CsHg2AlTe4 (I222)

This crystal was built from CsHg2InTe4 (I222) by replacing In by Al.

How was it computed?
The geometry is from r2SCAN (VASP, 450 eV cutoff) under symmetry constraints. Values from the hybrid HSE06 (VASP) and PBEsol (GPAW) follow a separate relaxation.

Computing times, on virtual CPUs of a shared Intel Xeon server
Method | k-points | One run
r2SCAN (VASP) | 4×4×4 | not given
PBEsol (GPAW) | 4×4×4 | 2.2 min on 2 CPUs
TM (VASP) | 4×4×4 | not given
DD-r2SCANH (VASP) | 2×2×2 | not given
HSE06 (VASP) | 2×2×2 | not given
One run is the wall time to compute the 8-atom cell from scratch, at fixed geometry with those k-points, plus any analysis of its bands, orbitals and charges, which differs between methods. One run of DD-r2SCANH (VASP) leaves out the run for its permittivity. Semilocal runs correct the energies, forces and stresses of HSE06 (VASP) for a coarse k-mesh, and a single run's time leaves them out.

Spin-orbit coupling is left out of the properties listed below, though the crystal holds Hg and Te. The HSE06 k-mesh is coarse, which can put its gap about 0.05 eV off.

Where are the atoms?
The crystal is orthorhombic (I222). Its primitive cell in POSCAR format:
CsHg2AlTe4
1.0
-3.602 4.5759 4.8797
3.602 -4.5759 4.8797
3.602 4.5759 -4.8797
Al Te Cs Hg
1 4 1 2
Direct
0.5 0.5 0
0.5223 0.5512 0.3795
0.1717 0.1427 0.6205
0.4777 0.8573 0.0289
0.8283 0.4488 0.9711
0 0 0
0.6663 0.1663 0.5
0.3337 0.8337 0.5

What does the calculation predict?
Property | Method and value
Band gap (eV) | r2SCAN gives 1.61, HSE06 gives 2.16, PBEsol gives 1.17
Formation energy (eV/atom) | r2SCAN gives −0.589, HSE06 gives −0.602, PBEsol gives −0.438
Volume per atom (Å³) | r2SCAN gives 40.21, HSE06 gives 41.12, PBEsol gives 37.35
Bulk modulus (GPa) | r2SCAN gives 13, PBEsol gives 14
Harmonic-mean electron mass (m_e) | r2SCAN gives 0.261, HSE06 gives 0.261, PBEsol gives 0.221
Shear modulus (GPa) | r2SCAN gives 7, PBEsol gives 8

In r2SCAN the gap is nearly direct; the valence edge is mainly Te p. Local-orbital PBEsol+D3(BJ) in the program SIESTA disagrees on the volume per atom, giving 33.36 Å³.

What is known of its stability?
At 0 K, PBEsol finds no imaginary vibration at the zone centre.